Relaxed structures: Bi2Sb2S3Te3

In Bi2Sb2S3Te3, every Bi atom was replaced by Sc, Ga, As or In. Each began in the structure of Bi2Sb2S3Te3, and the atoms and the lattice relaxed within its symmetry.

In2Sb2S3Te3 (Cm), held on the lattice of Bi2Sb2S3Te3, relaxed in PBE+D3(BJ) (VASP):
{"group": "Cm", "cell": {"a": 19.995, "b": 4.156, "c": 7.086, "beta": 100.29}, "sites": [["In", "2a", 0.0937, 0, 0.7347], ["In", "2a", 0.4119, 0, 0.7983], ["S", "2a", 0.1603, 0.5, 0.9092], ["S", "2a", 0.3438, 0.5, 0.5954], ["S", "2a", 0.4986, 0.5, 0.9768], ["Sb", "2a", 0.0946, 0.5, 0.192], ["Sb", "2a", 0.3987, 0.5, 0.2995], ["Te", "2a", 0.0032, 0.5, 0.5121], ["Te", "2a", 0.1797, 0, 0.4136], ["Te", "2a", 0.3154, 0, 0.0686]]}
